Relaxed structures: PtAuSn8

One point defect at a time was put into PtAuSn8: Pt-on-Sn antisite (site 2 of 2); Au-on-Sn antisite (site 2 of 2). The perfect cell has 30 atoms. Its lattice was held, and the atoms relaxed.

PtAuSn8 (C2), relaxed in r2SCAN:
{"group": "C2", "cell": {"a": 6.482, "b": 11.692, "c": 6.533, "beta": 90.0}, "sites": [["Au", "2b", 0, 0.4919, 0.5], ["Pt", "2a", 0, 0.992, 0], ["Sn", "4c", 0.1599, 0.863, 0.3292], ["Sn", "4c", 0.1603, 0.1209, 0.6706], ["Sn", "4c", 0.1715, 0.6189, 0.8405], ["Sn", "4c", 0.1717, 0.365, 0.1594]]}

PtAuSn8 (C2), relaxed in PBEsol:
{"group": "C2", "cell": {"a": 6.449, "b": 11.545, "c": 6.499, "beta": 90.0}, "sites": [["Au", "2b", 0, 0.4917, 0.5], ["Pt", "2a", 0, 0.9922, 0], ["Sn", "4c", 0.1578, 0.8629, 0.3283], ["Sn", "4c", 0.1584, 0.1209, 0.6712], ["Sn", "4c", 0.1687, 0.6188, 0.8388], ["Sn", "4c", 0.1691, 0.3653, 0.1608]]}

A neutral Pt-on-Sn antisite (site 2 of 2) in PtAuSn8 (C2), 30-atom cell, relaxed in r2SCAN:
30
Lattice="-6.4818 0 -6.5328 -3.2409 -5.8461 6.5328 -3.2409 5.8461 6.5328" pbc="T T T"
Pt -5.691 0.963 -2.597
Sn -7.565 -1.545 -2.12
Sn -8.133 1.504 -1.263
Sn -4.381 -1.423 -1.058
Pt -9.734 5.819 0.027
Pt -6.491 -0.178 0.128
Sn -4.397 1.372 0.949
Sn -8.701 -1.526 0.994
Sn -2.139 -1.527 1.083
Sn -7.703 -4.389 1.369
Sn -1.132 1.482 2.106
Sn -5.521 -1.646 2.241
Sn -7.579 1.412 2.188
Sn -8.703 4.344 2.237
Au -6.289 5.659 3.247
Au -3.29 -0.049 3.278
Au -9.718 -0.122 3.351
Sn -7.952 -2.349 4.093
Sn -11.881 1.44 4.43
Sn -5.423 1.43 4.414
Sn -4.226 4.205 4.453
Sn -4.53 -1.536 5.429
Sn -5.402 -4.475 5.458
Sn -8.458 1.39 5.478
Sn -10.796 -1.431 5.63
Pt -6.344 0.07 6.665
Sn -8.451 -1.519 7.467
Sn -4.179 1.495 7.565
Sn -7.451 1.506 8.728
Sn -5.433 -1.502 8.756

A neutral Pt-on-Sn antisite (site 2 of 2) in PtAuSn8 (C2), 30-atom cell, relaxed in PBEsol:
30
Lattice="-6.4491 0 -6.4989 -3.2245 -5.7726 6.4989 -3.2245 5.7726 6.4989" pbc="T T T"
Pt -5.622 0.961 -2.51
Sn -7.513 -1.532 -2.122
Sn -8.157 1.489 -1.254
Sn -4.35 -1.437 -1.071
Pt -9.677 5.744 0.039
Pt -6.46 -0.163 0.09
Sn -8.668 -1.498 0.985
Sn -4.357 1.345 0.951
Sn -2.149 -1.508 1.085
Sn -7.625 -4.314 1.352
Sn -1.061 1.475 2.123
Sn -5.508 -1.594 2.222
Sn -7.515 1.403 2.154
Sn -8.655 4.283 2.214
Au -6.27 5.606 3.239
Au -9.651 -0.113 3.307
Au -3.265 -0.03 3.261
Sn -7.855 -2.268 4.181
Sn -11.837 1.417 4.404
Sn -5.438 1.406 4.372
Sn -4.193 4.147 4.44
Sn -5.381 -4.428 5.429
Sn -4.471 -1.531 5.384
Sn -8.506 1.357 5.477
Sn -10.731 -1.408 5.584
Pt -6.355 0.026 6.577
Sn -8.449 -1.518 7.484
Sn -4.164 1.441 7.49
Sn -5.412 -1.482 8.692
Sn -7.402 1.486 8.654

A neutral Au-on-Sn antisite (site 2 of 2) in PtAuSn8 (C2), 30-atom cell, relaxed in r2SCAN:
30
Lattice="-6.4818 0 -6.5328 -3.2409 -5.8461 6.5328 -3.2409 5.8461 6.5328" pbc="T T T"
Sn -7.493 1.454 -4.343
Au -5.576 1.469 -2.219
Sn -7.514 -1.578 -2.144
Sn -4.385 -1.493 -1.085
Sn -8.395 1.409 -1.147
Pt -9.729 5.773 0.028
Pt -6.515 -0.187 0.08
Sn -4.4 1.356 0.889
Sn -8.667 -1.576 1.048
Sn -2.149 -1.549 1.037
Sn -7.649 -4.435 1.225
Sn -5.446 -1.618 2.196
Sn -7.546 1.388 2.17
Sn -8.653 4.267 2.182
Au -3.258 -0.057 3.234
Au -9.725 -0.09 3.294
Au -6.399 5.722 3.269
Sn -7.619 -1.797 4.389
Sn -11.908 1.429 4.422
Sn -5.45 1.399 4.371
Sn -4.252 4.224 4.413
Sn -4.387 -1.573 5.435
Sn -5.382 -4.479 5.46
Sn -10.827 -1.527 5.516
Sn -8.588 1.392 5.514
Pt -6.466 -0.101 6.516
Sn -4.314 1.392 7.527
Sn -8.578 -1.592 7.552
Sn -5.431 -1.567 8.683
Sn -7.473 1.418 8.679

A neutral Au-on-Sn antisite (site 2 of 2) in PtAuSn8 (C2), 30-atom cell, relaxed in PBEsol:
30
Lattice="-6.4491 0 -6.4989 -3.2245 -5.7726 6.4989 -3.2245 5.7726 6.4989" pbc="T T T"
Sn -7.396 1.424 -4.288
Au -5.505 1.391 -2.161
Sn -7.469 -1.553 -2.137
Sn -4.35 -1.475 -1.084
Sn -8.4 1.395 -1.132
Pt -9.676 5.707 0.027
Pt -6.483 -0.17 0.068
Sn -4.363 1.345 0.924
Sn -8.631 -1.556 1.047
Sn -2.154 -1.521 1.043
Sn -7.558 -4.374 1.172
Sn -7.498 1.38 2.146
Sn -5.442 -1.592 2.179
Sn -8.624 4.222 2.159
Au -3.24 -0.048 3.22
Au -9.681 -0.09 3.264
Au -6.387 5.677 3.256
Sn -7.582 -1.798 4.376
Sn -5.435 1.387 4.351
Sn -4.229 4.185 4.392
Sn -5.37 -4.413 5.439
Sn -4.345 -1.55 5.398
Sn -10.758 -1.511 5.475
Sn -8.561 1.366 5.454
Pt -6.447 -0.114 6.471
Sn -8.564 -1.56 7.547
Sn -4.285 1.365 7.492
Sn -5.419 -1.566 8.627
Sn -7.427 1.401 8.618
Sn -5.417 1.411 10.891
